Relaxed structures: LaNi5

In LaNi5, every Ni atom was replaced by Co, Pd, Ir or Pt. Each began in the structure of LaNi5, and the atoms and the lattice relaxed within its symmetry.

LaNi5 (P6/mmm), spin-polarized, relaxed in LAK (VASP) (doubtful):
{"group": "P6/mmm", "cell": {"a": 5.079, "c": 4.017}, "sites": [["La", "1a", 0, 0, 0], ["Ni", "2c", "1/3", "2/3", 0], ["Ni", "3g", 0, 0.5, 0.5]]}

LaNi5 (P6/mmm), spin-polarized, relaxed in PW91 (SIESTA):
{"group": "P6/mmm", "cell": {"a": 4.995, "c": 3.97}, "sites": [["La", "1a", 0, 0, 0], ["Ni", "2c", "1/3", "2/3", 0], ["Ni", "3g", 0, 0.5, 0.5]]}

LaCo5 (P6/mmm), spin-polarized, unstable to distortion according to a learned potential, relaxed in LAK (VASP):
{"group": "P6/mmm", "cell": {"a": 5.325, "c": 3.891}, "sites": [["Co", "2c", "1/3", "2/3", 0], ["Co", "3g", 0, 0.5, 0.5], ["La", "1a", 0, 0, 0]]}

LaCo5 (P6/mmm), spin-polarized, unstable to distortion according to a learned potential, relaxed in PW91 (SIESTA):
{"group": "P6/mmm", "cell": {"a": 5.054, "c": 3.938}, "sites": [["Co", "2c", "1/3", "2/3", 0], ["Co", "3g", 0, 0.5, 0.5], ["La", "1a", 0, 0, 0]]}

LaPd5 (P6/mmm), relaxed in LAK (VASP):
{"group": "P6/mmm", "cell": {"a": 5.468, "c": 4.631}, "sites": [["La", "1a", 0, 0, 0], ["Pd", "2c", "1/3", "2/3", 0], ["Pd", "3g", 0, 0.5, 0.5]]}

LaPd5 (P6/mmm), relaxed in PW91 (SIESTA):
{"group": "P6/mmm", "cell": {"a": 5.382, "c": 4.493}, "sites": [["La", "1a", 0, 0, 0], ["Pd", "2c", "1/3", "2/3", 0], ["Pd", "3g", 0, 0.5, 0.5]]}

LaIr5 (P6/mmm), unstable to distortion according to a learned potential, relaxed in PBE (VASP):
{"group": "P6/mmm", "cell": {"a": 5.382, "c": 4.334}, "sites": [["Ir", "2c", "1/3", "2/3", 0], ["Ir", "3g", 0, 0.5, 0.5], ["La", "1a", 0, 0, 0]]}

LaIr5 (P6/mmm), unstable to distortion according to a learned potential, relaxed in LAK (VASP):
{"group": "P6/mmm", "cell": {"a": 5.421, "c": 4.339}, "sites": [["Ir", "2c", "1/3", "2/3", 0], ["Ir", "3g", 0, 0.5, 0.5], ["La", "1a", 0, 0, 0]]}

LaIr5 (P6/mmm), unstable to distortion according to a learned potential, relaxed in PW91 (SIESTA):
{"group": "P6/mmm", "cell": {"a": 5.38, "c": 4.326}, "sites": [["Ir", "2c", "1/3", "2/3", 0], ["Ir", "3g", 0, 0.5, 0.5], ["La", "1a", 0, 0, 0]]}

LaPt5 (P6/mmm), relaxed in LAK (VASP):
{"group": "P6/mmm", "cell": {"a": 5.496, "c": 4.475}, "sites": [["La", "1a", 0, 0, 0], ["Pt", "2c", "1/3", "2/3", 0], ["Pt", "3g", 0, 0.5, 0.5]]}

LaPt5 (P6/mmm), relaxed in PW91 (SIESTA):
{"group": "P6/mmm", "cell": {"a": 5.453, "c": 4.437}, "sites": [["La", "1a", 0, 0, 0], ["Pt", "2c", "1/3", "2/3", 0], ["Pt", "3g", 0, 0.5, 0.5]]}

LaIr5 (P6/mmm), held on the lattice of LaNi5, relaxed in PBE (VASP):
{"group": "P6/mmm", "cell": {"a": 5.0, "c": 3.983}, "sites": [["Ir", "2c", "1/3", "2/3", 0], ["Ir", "3g", 0, 0.5, 0.5], ["La", "1a", 0, 0, 0]]}

LaIr5 (P6/mmm), held on the lattice of LaNi5, relaxed in LAK (VASP):
{"group": "P6/mmm", "cell": {"a": 5.079, "c": 4.017}, "sites": [["Ir", "2c", "1/3", "2/3", 0], ["Ir", "3g", 0, 0.5, 0.5], ["La", "1a", 0, 0, 0]]}

LaIr5 (P6/mmm), held on the lattice of LaNi5, relaxed in PW91 (SIESTA):
{"group": "P6/mmm", "cell": {"a": 4.995, "c": 3.97}, "sites": [["Ir", "2c", "1/3", "2/3", 0], ["Ir", "3g", 0, 0.5, 0.5], ["La", "1a", 0, 0, 0]]}
